Magnetic moments of PbCr2Nb2O9 (Cmc21)

The starting structure is that of PbBi2Nb2O9 (Cmc21), with Bi replaced by Cr.

VASP relaxed the atoms and the lattice in PBE+U, with PBE PAW potentials (O, Cr_pv, Nb_pv, Pb_d), a 520 eV cutoff, Gaussian smearing of 0.05 eV, U = 3.7 eV on Cr d and 4×4×4 k-points along the computed cell's own vectors. r2SCAN was run once at that geometry, with no U, from the same starting spins. Its potential for Cr has the 3p shell in the core. The spins are collinear and spin–orbit coupling is left out, so no moment has an orbital part. An atom's moment is the part within a sphere round it, so the atoms' moments needn't add up to the cell's. In a test, such moments on V to Ni lay typically 0.2 to 0.4 μB from measured ordered moments. In a test, a search of spin orders like the one below ended with antiparallel spins for three in four known antiferromagnets, and with parallel ones for seven in eight ferromagnets.

Computing times, on virtual CPUs of a shared Intel Xeon server
Method | k-points | Work | Runs | Total CPU time
PBE+U (VASP) | 4×4×4 | 1 cell of 28 atoms, relaxed | 5 | 5.5 h
r2SCAN (VASP) | 4×4×4 | 1 cell of 28 atoms, fixed geometry | 1 | 2.7 h
A total includes any relaxation, mostly from another method's geometry, and further runs for band edges, spin states, other properties or references, whose cells and meshes can differ.

The atoms moved far, or the cell changed much in shape, as it relaxed. So its bonds may not be those of the starting structure. The PBE+U formation energy is against the pure elements, each relaxed by the same method but with no U on Cr. It includes the fitted corrections of Wang et al. (2021) that the Materials Project uses: −0.687 eV for each O and −1.999 eV for each Cr. In a test on known compounds, such values lay typically 0.05 eV per atom from measured enthalpies, and over 0.18 in one case of ten. It doesn't show whether the crystal is stable against other compounds.

Property | Method and value
Net spin moment of the 28-atom cell | PBE+U gives 12.00 μB, r2SCAN gives 12.01 μB
Formation energy | PBE+U gives −2.476 eV/atom
Volume | PBE+U gives 13.57 Å³ per atom

In PBE+U the state given has parallel spins, and a gap at the computed k-points. Its spins started with sizes of 4 μB on Cr and 0.6 μB on Nb. The crystal was first relaxed from a start with parallel spins, and two other patterns of signs were then tried at that geometry. The first state is the one given. The nearest other had antiparallel spins that cancel, and lay 16 meV per atom of Cr above it. An order that wasn't tried may lie lower. The relaxation kept the symmetry of the atoms and their starting spins. Any distortions of under 0.02 Å were then averaged out.

The crystal is orthorhombic, Cmc21 (No. 36), with a = 24.262 Å, b = 5.627 Å, c = 5.568 Å. These and the sites are of the conventional cell, and the computed one has 28 atoms.

Element | Site | Position | Spin moment in PBE+U (μB) | Spin moment in r2SCAN (μB)
O | 8b | 0.3376, 0.1201, 0.3221 | −0.03 | −0.02
O | 8b | 0.4317, 0.0161, 0.0573 | 0.00 | 0.00
O | 8b | 0.0951, 0.0213, 0.0887 | 0.00 | 0.00
O | 8b | 0.2430, 0.3448, 0.4426 | −0.08 | −0.04
O | 4a | 0, 0.1935, 0.8289 | 0.00 | 0.00
Cr | 8b | 0.2122, 0.3947, 0.1172 | 2.98 | 2.92
Nb | 8b | 0.4111, 0.2485, 0.2971 | 0.02 | 0.03
Pb | 4a | 0, 0.2493, 0.2851 | 0.00 | 0.00